Relaxed structures: HfRu2Cu

Superlattices of HfRu2Cu and HfPd2Cu were built with (001) interfaces. Each has n planes of Ru and then n of Pd, and n was varied. Each stands free: its atoms and lattice relaxed, so the two kinds of layer share one in-plane lattice. The two pure crystals are given unstrained, in the same structure.

HfRu2Cu (P4/mmm), relaxed in PBEsol (GPAW):
{"group": "P4/mmm", "cell": {"a": 3.885, "c": 3.815}, "sites": [["Cu", "1c", 0.5, 0.5, 0], ["Hf", "1a", 0, 0, 0], ["Ru", "2e", 0, 0.5, 0.5]]}

HfRu2Cu (P4/mmm), relaxed in TM (VASP):
{"group": "P4/mmm", "cell": {"a": 3.903, "c": 3.796}, "sites": [["Cu", "1c", 0.5, 0.5, 0], ["Hf", "1a", 0, 0, 0], ["Ru", "2e", 0, 0.5, 0.5]]}

HfPdRuCu (P4/mmm), 1 + 1 superlattice, relaxed in PBEsol (GPAW):
{"group": "P4/mmm", "cell": {"a": 3.973, "c": 7.439}, "sites": [["Cu", "2h", 0.5, 0.5, 0.254], ["Hf", "2g", 0, 0, 0.2614], ["Pd", "2f", 0, 0.5, 0], ["Ru", "2e", 0, 0.5, 0.5]]}

HfPdRuCu (P4/mmm), 1 + 1 superlattice, relaxed in TM (VASP):
{"group": "P4/mmm", "cell": {"a": 3.98, "c": 7.419}, "sites": [["Cu", "2h", 0.5, 0.5, 0.254], ["Hf", "2g", 0, 0, 0.2614], ["Pd", "2f", 0, 0.5, 0], ["Ru", "2e", 0, 0.5, 0.5]]}

HfPdRuCu (P4/mmm), 2 + 2 superlattice, relaxed in r2SCAN (VASP):
{"group": "P4/mmm", "cell": {"a": 4.015, "c": 14.792}, "sites": [["Cu", "1c", 0.5, 0.5, 0], ["Cu", "1d", 0.5, 0.5, 0.5], ["Cu", "2h", 0.5, 0.5, 0.2541], ["Hf", "1a", 0, 0, 0], ["Hf", "1b", 0, 0, 0.5], ["Hf", "2g", 0, 0, 0.2617], ["Pd", "4i", 0, 0.5, 0.1245], ["Ru", "4i", 0, 0.5, 0.3756]]}

HfPdRuCu (P4/mmm), 2 + 2 superlattice, relaxed in PBEsol (GPAW):
{"group": "P4/mmm", "cell": {"a": 3.985, "c": 14.828}, "sites": [["Cu", "1c", 0.5, 0.5, 0], ["Cu", "1d", 0.5, 0.5, 0.5], ["Cu", "2h", 0.5, 0.5, 0.2538], ["Hf", "1a", 0, 0, 0], ["Hf", "1b", 0, 0, 0.5], ["Hf", "2g", 0, 0, 0.2607], ["Pd", "4i", 0, 0.5, 0.1246], ["Ru", "4i", 0, 0.5, 0.3754]]}

HfPdRuCu (P4/mmm), 2 + 2 superlattice, relaxed in TM (VASP):
{"group": "P4/mmm", "cell": {"a": 3.992, "c": 14.794}, "sites": [["Cu", "1c", 0.5, 0.5, 0], ["Cu", "1d", 0.5, 0.5, 0.5], ["Cu", "2h", 0.5, 0.5, 0.2542], ["Hf", "1a", 0, 0, 0], ["Hf", "1b", 0, 0, 0.5], ["Hf", "2g", 0, 0, 0.2605], ["Pd", "4i", 0, 0.5, 0.1247], ["Ru", "4i", 0, 0.5, 0.3756]]}

HfPd2Cu (P4/mmm), relaxed in PBEsol (GPAW):
{"group": "P4/mmm", "cell": {"a": 3.966, "c": 3.861}, "sites": [["Cu", "1c", 0.5, 0.5, 0], ["Hf", "1a", 0, 0, 0], ["Pd", "2e", 0, 0.5, 0.5]]}

HfPd2Cu (P4/mmm), relaxed in TM (VASP):
{"group": "P4/mmm", "cell": {"a": 3.962, "c": 3.862}, "sites": [["Cu", "1c", 0.5, 0.5, 0], ["Hf", "1a", 0, 0, 0], ["Pd", "2e", 0, 0.5, 0.5]]}
